Relaxed structures: LaHfAs2

Films of LaHfAs2 were cut with (10-10) or (11-20) faces. Each has the bulk's composition, and bare surfaces. Indices refer to the conventional cell of the ordered crystal (R-3m). The in-plane lattice was held at the bulk's, and all atoms relaxed.

LaHfAs2 (R-3m), relaxed in PBEsol (GPAW):
{"group": "R-3m", "cell": {"a": 4.0, "c": 20.094}, "sites": [["As", "6c", 0, 0, 0.2393], ["Hf", "3b", 0, 0, 0.5], ["La", "3a", 0, 0, 0]]}

The (10-10) surface of LaHfAs2 (R-3m), 9.2 Å film, relaxed in r2SCAN (VASP):
32
Lattice="20.2877 0 0 0 4.0368 0 0 0 21.083" pbc="T T F"
As 11.242 2.018 6.284
As 3.001 2.018 6.839
Hf 17.245 2.018 6.809
La 6.169 2.018 6.92
La 13.084 0 7.079
As 18.789 0 7.208
As 8.221 0 7.611
As 15.267 2.018 8.328
Hf 9.907 2.018 8.438
Hf 3.551 0 8.461
La 0.356 2.018 8.603
Hf 16.965 0 9.471
As 11.362 0 9.641
As 5.043 2.018 9.598
As 1.82 0 10.396
La 7.03 0 10.406
La 13.257 2.018 10.677
As 18.468 2.018 10.687
As 8.926 2.018 11.442
As 15.244 0 11.485
Hf 3.323 2.018 11.612
La 19.932 0 12.48
Hf 10.381 0 12.645
Hf 16.737 2.018 12.622
As 5.021 0 12.755
As 12.066 2.018 13.472
As 1.498 2.018 13.875
La 7.204 2.018 14.004
La 14.119 0 14.163
As 17.287 0 14.244
Hf 3.043 0 14.274
As 9.045 0 14.799

The (10-10) surface of LaHfAs2 (R-3m), 9.2 Å film, relaxed in PBEsol (GPAW):
32
Lattice="20.0941 0 0 0 4 0 0 0 21.083" pbc="T T F"
As 11.132 2 6.352
As 3.002 2 6.841
La 6.12 2 6.927
Hf 17.067 2 6.853
La 12.958 0 7.201
As 18.633 0 7.247
As 8.155 0 7.591
As 15.093 2 8.391
Hf 3.517 0 8.488
Hf 9.783 2 8.507
La 0.366 2 8.627
Hf 16.809 0 9.483
As 5.008 2 9.588
As 11.237 0 9.703
As 1.778 0 10.406
La 6.978 0 10.364
La 13.116 2 10.719
As 18.316 2 10.677
As 8.857 2 11.38
As 15.086 0 11.495
Hf 3.285 2 11.6
La 19.728 0 12.456
Hf 10.311 0 12.576
Hf 16.577 2 12.595
As 5.001 0 12.692
As 11.939 2 13.493
As 1.461 2 13.836
La 7.136 2 13.882
Hf 3.027 0 14.23
La 13.974 0 14.156
As 17.092 0 14.242
As 8.962 0 14.731

The (11-20) surface of LaHfAs2 (R-3m), 10.0 Å film, relaxed in r2SCAN (VASP):
20
Lattice="7.1529 0.001 0 -2.2791 6.61 0 0 0 21.0001" pbc="T T F"
As 1.546 1.608 6.371
As 3.328 5.003 6.371
La -1.14 3.305 6.463
Hf 3.576 0.001 6.928
Hf 2.437 3.306 8.4
La 0 0 8.451
As 4.643 1.675 8.515
As 0.231 4.936 8.515
Hf 3.576 0.001 10.5
As 1.453 1.743 10.5
La -1.14 3.305 10.5
As 3.421 4.868 10.5
La 0 0 12.549
As 4.643 1.675 12.486
As 0.231 4.936 12.486
Hf 2.437 3.306 12.6
Hf 3.576 0.001 14.072
La -1.14 3.305 14.537
As 1.546 1.608 14.629
As 3.328 5.003 14.629

The (11-20) surface of LaHfAs2 (R-3m), 10.0 Å film, relaxed in PBEsol (GPAW):
20
Lattice="7.085 0.0001 0 -2.2584 6.5498 0 0 0 21.0001" pbc="T T F"
As 1.52 1.607 6.393
As 3.307 4.942 6.393
La -1.129 3.275 6.507
Hf 3.542 0 6.935
Hf 2.413 3.275 8.428
La 0 0 8.471
As 4.606 1.657 8.538
As 0.221 4.893 8.538
Hf 3.542 0 10.5
As 1.425 1.724 10.5
La -1.129 3.275 10.5
As 3.402 4.826 10.5
La 0 0 12.529
As 4.606 1.657 12.462
As 0.221 4.893 12.462
Hf 2.413 3.275 12.572
Hf 3.542 0 14.065
La -1.129 3.275 14.494
As 1.52 1.607 14.607
As 3.307 4.942 14.607
